Relaxed structures: K2PbS2O8

In K2PbS2O8, a fraction x of the S atoms was replaced by Se. Every composition used one cell of 13 atoms with 2 of these sites, and the atoms and the lattice relaxed.

K2PbS2O8 (R-3m), relaxed in HSE06 (our DFT code):
{"group": "R-3m", "cell": {"a": 5.544, "c": 21.061}, "sites": [["K", "6c", 0, 0, 0.2029], ["O", "6c", 0, 0, 0.3316], ["O", "18h", 0.0427, 0.5213, 0.2415], ["Pb", "3a", 0, 0, 0], ["S", "6c", 0, 0, 0.4012]]}

K2PbS2O8 (R-3m), relaxed in PBEsol (our DFT code):
{"group": "R-3m", "cell": {"a": 5.485, "c": 20.845}, "sites": [["K", "6c", 0, 0, 0.2027], ["O", "6c", 0, 0, 0.3307], ["O", "18h", 0.0369, 0.5185, 0.2404], ["Pb", "3a", 0, 0, 0], ["S", "6c", 0, 0, 0.4017]]}

K2PbS2O8 (R-3m), relaxed in r2SCAN (our DFT code):
{"group": "R-3m", "cell": {"a": 5.495, "c": 20.831}, "sites": [["K", "6c", 0, 0, 0.2019], ["O", "6c", 0, 0, 0.3315], ["O", "18h", 0.0391, 0.5195, 0.2401], ["Pb", "3a", 0, 0, 0], ["S", "6c", 0, 0, 0.4022]]}

K2PbS2O8 (R-3m), relaxed in LDA (Quantum ESPRESSO):
{"group": "R-3m", "cell": {"a": 5.368, "c": 20.237}, "sites": [["K", "6c", 0, 0, 0.2013], ["O", "6c", 0, 0, 0.3307], ["O", "18h", 0.0337, 0.5168, 0.2384], ["Pb", "3a", 0, 0, 0], ["S", "6c", 0, 0, 0.4033]]}

K2PbS2O8 (R-3m), relaxed in r2SCAN+rVV10 (our DFT code):
{"group": "R-3m", "cell": {"a": 5.451, "c": 20.636}, "sites": [["K", "6c", 0, 0, 0.2013], ["O", "6c", 0, 0, 0.3314], ["O", "18h", 0.0369, 0.5185, 0.2392], ["Pb", "3a", 0, 0, 0], ["S", "6c", 0, 0, 0.4029]]}

K2PbSeSO8 (R3m), relaxed in PBEsol (our DFT code) (doubtful: two programs disagree under PBEsol):
{"group": "R3m", "cell": {"a": 5.594, "c": 21.006}, "sites": [["K", "3a", 0, 0, 0.202], ["K", "3a", 0, 0, 0.7993], ["O", "3a", 0, 0, 0.3232], ["O", "3a", 0, 0, 0.6696], ["O", "9b", 0.0424, 0.5212, 0.2411], ["O", "9b", 0.1717, 0.3433, 0.0945], ["Pb", "3a", 0, 0, 0.9987], ["S", "3a", 0, 0, 0.5989], ["Se", "3a", 0, 0, 0.4013]]}

K2PbSeSO8 (R3m), relaxed in r2SCAN (our DFT code) (doubtful: two programs disagree under PBEsol):
{"group": "R3m", "cell": {"a": 5.602, "c": 20.995}, "sites": [["K", "3a", 0, 0, 0.1996], ["K", "3a", 0, 0, 0.7985], ["O", "3a", 0, 0, 0.3313], ["O", "3a", 0, 0, 0.6759], ["O", "9b", 0.0125, 0.5063, 0.2386], ["O", "9b", 0.1889, 0.3778, 0.0926], ["Pb", "3a", 0, 0, 0.0011], ["S", "3a", 0, 0, 0.4017], ["Se", "3a", 0, 0, 0.5982]]}

K2PbSeSO8 (R3m), relaxed in LDA (Quantum ESPRESSO):
{"group": "R3m", "cell": {"a": 5.47, "c": 20.435}, "sites": [["K", "3a", 0, 0, 0.1991], ["K", "3a", 0, 0, 0.7986], ["O", "3a", 0, 0, 0.3307], ["O", "3a", 0, 0, 0.6769], ["O", "9b", 0.0054, 0.5027, 0.2369], ["O", "9b", 0.1862, 0.3723, 0.0942], ["Pb", "3a", 0, 0, 0.0015], ["S", "3a", 0, 0, 0.4028], ["Se", "3a", 0, 0, 0.597]]}

K2PbSeSO8 (R3m), relaxed in r2SCAN+rVV10 (our DFT code):
{"group": "R3m", "cell": {"a": 5.555, "c": 20.826}, "sites": [["K", "3a", 0, 0, 0.2014], ["K", "3a", 0, 0, 0.8008], ["O", "3a", 0, 0, 0.324], ["O", "3a", 0, 0, 0.6686], ["O", "9b", 0.0422, 0.5211, 0.2399], ["O", "9b", 0.1718, 0.3435, 0.0955], ["Pb", "3a", 0, 0, 0.9988], ["S", "3a", 0, 0, 0.5976], ["Se", "3a", 0, 0, 0.4024]]}

K2PbSe2O8 (R-3m), relaxed in HSE06 (our DFT code):
{"group": "R-3m", "cell": {"a": 5.762, "c": 21.279}, "sites": [["K", "6c", 0, 0, 0.1999], ["O", "6c", 0, 0, 0.3237], ["O", "18h", 0.0226, 0.5113, 0.2407], ["Pb", "3a", 0, 0, 0], ["Se", "6c", 0, 0, 0.4001]]}

K2PbSe2O8 (R-3m), relaxed in PBEsol (our DFT code):
{"group": "R-3m", "cell": {"a": 5.691, "c": 21.15}, "sites": [["K", "6c", 0, 0, 0.2001], ["O", "6c", 0, 0, 0.3229], ["O", "18h", 0.0153, 0.5077, 0.2395], ["Pb", "3a", 0, 0, 0], ["Se", "6c", 0, 0, 0.4007]]}

K2PbSe2O8 (R-3m), relaxed in r2SCAN+rVV10 (our DFT code):
{"group": "R-3m", "cell": {"a": 5.648, "c": 20.993}, "sites": [["K", "6c", 0, 0, 0.1995], ["O", "6c", 0, 0, 0.3238], ["O", "18h", 0.0153, 0.5077, 0.2384], ["Pb", "3a", 0, 0, 0], ["Se", "6c", 0, 0, 0.4019]]}

K2PbSe2O8 (R-3m), relaxed in LDA (CP2K):
{"group": "R-3m", "cell": {"a": 5.585, "c": 20.743}, "sites": [["K", "6c", 0, 0, 0.1998], ["O", "6c", 0, 0, 0.3222], ["O", "18h", 0.0085, 0.5042, 0.2379], ["Pb", "3a", 0, 0, 0], ["Se", "6c", 0, 0, 0.4018]]}
